Relaxed structures: SrFCl

Biaxial strain was applied to SrFCl in the (001) plane. Positive strain is tensile. The atoms and the rest of the lattice relaxed, so that the only stress is the imposed one.

SrFCl (P4/nmm), relaxed in PBE (CP2K):
{"group": "P4/nmm", "origin": 2, "cell": {"a": 4.188, "c": 7.045}, "sites": [["Cl", "2c", 0.25, 0.25, 0.3558], ["F", "2a", 0.25, 0.75, 0], ["Sr", "2c", 0.25, 0.25, 0.8001]]}

SrFCl (P4/nmm), -2.4% biaxial strain in the (001) plane, relaxed in PBEsol (VASP):
{"group": "P4/nmm", "origin": 2, "cell": {"a": 3.993, "c": 7.102}, "sites": [["Cl", "2c", 0.25, 0.25, 0.3583], ["F", "2a", 0.25, 0.75, 0], ["Sr", "2c", 0.25, 0.25, 0.7974]]}

SrFCl (P4/nmm), -2.4% biaxial strain in the (001) plane, relaxed in PBE (CP2K):
{"group": "P4/nmm", "origin": 2, "cell": {"a": 4.088, "c": 7.249}, "sites": [["Cl", "2c", 0.25, 0.25, 0.3563], ["F", "2a", 0.25, 0.75, 0], ["Sr", "2c", 0.25, 0.25, 0.7999]]}

SrFCl (P4/nmm), -1.2% biaxial strain in the (001) plane, relaxed in PBEsol (VASP):
{"group": "P4/nmm", "origin": 2, "cell": {"a": 4.043, "c": 7.008}, "sites": [["Cl", "2c", 0.25, 0.25, 0.3574], ["F", "2a", 0.25, 0.75, 0], ["Sr", "2c", 0.25, 0.25, 0.7976]]}

SrFCl (P4/nmm), -1.2% biaxial strain in the (001) plane, relaxed in PBE (CP2K):
{"group": "P4/nmm", "origin": 2, "cell": {"a": 4.138, "c": 7.143}, "sites": [["Cl", "2c", 0.25, 0.25, 0.3562], ["F", "2a", 0.25, 0.75, 0], ["Sr", "2c", 0.25, 0.25, 0.7998]]}

SrFCl (P4/nmm), +1.2% biaxial strain in the (001) plane, relaxed in PBEsol (VASP):
{"group": "P4/nmm", "origin": 2, "cell": {"a": 4.141, "c": 6.828}, "sites": [["Cl", "2c", 0.25, 0.25, 0.3555], ["F", "2a", 0.25, 0.75, 0], ["Sr", "2c", 0.25, 0.25, 0.7989]]}

SrFCl (P4/nmm), +1.2% biaxial strain in the (001) plane, relaxed in PBE (CP2K):
{"group": "P4/nmm", "origin": 2, "cell": {"a": 4.238, "c": 6.953}, "sites": [["Cl", "2c", 0.25, 0.25, 0.3553], ["F", "2a", 0.25, 0.75, 0], ["Sr", "2c", 0.25, 0.25, 0.8008]]}

SrFCl (P4/nmm), +2.4% biaxial strain in the (001) plane, relaxed in PBEsol (VASP):
{"group": "P4/nmm", "origin": 2, "cell": {"a": 4.19, "c": 6.741}, "sites": [["Cl", "2c", 0.25, 0.25, 0.3545], ["F", "2a", 0.25, 0.75, 0], ["Sr", "2c", 0.25, 0.25, 0.8001]]}

SrFCl (P4/nmm), +2.4% biaxial strain in the (001) plane, relaxed in PBE (CP2K):
{"group": "P4/nmm", "origin": 2, "cell": {"a": 4.289, "c": 6.863}, "sites": [["Cl", "2c", 0.25, 0.25, 0.3546], ["F", "2a", 0.25, 0.75, 0], ["Sr", "2c", 0.25, 0.25, 0.8019]]}

SrFCl (P4/nmm), +2.4% biaxial strain in the (001) plane, other dimensions held, relaxed in PBEsol (VASP):
{"group": "P4/nmm", "origin": 2, "cell": {"a": 4.19, "c": 6.916}, "sites": [["Cl", "2c", 0.25, 0.25, 0.3549], ["F", "2a", 0.25, 0.75, 0], ["Sr", "2c", 0.25, 0.25, 0.8011]]}

SrFCl (P4/nmm), +2.4% biaxial strain in the (001) plane, other dimensions held, relaxed in PBE (CP2K):
{"group": "P4/nmm", "origin": 2, "cell": {"a": 4.289, "c": 7.046}, "sites": [["Cl", "2c", 0.25, 0.25, 0.3543], ["F", "2a", 0.25, 0.75, 0], ["Sr", "2c", 0.25, 0.25, 0.803]]}
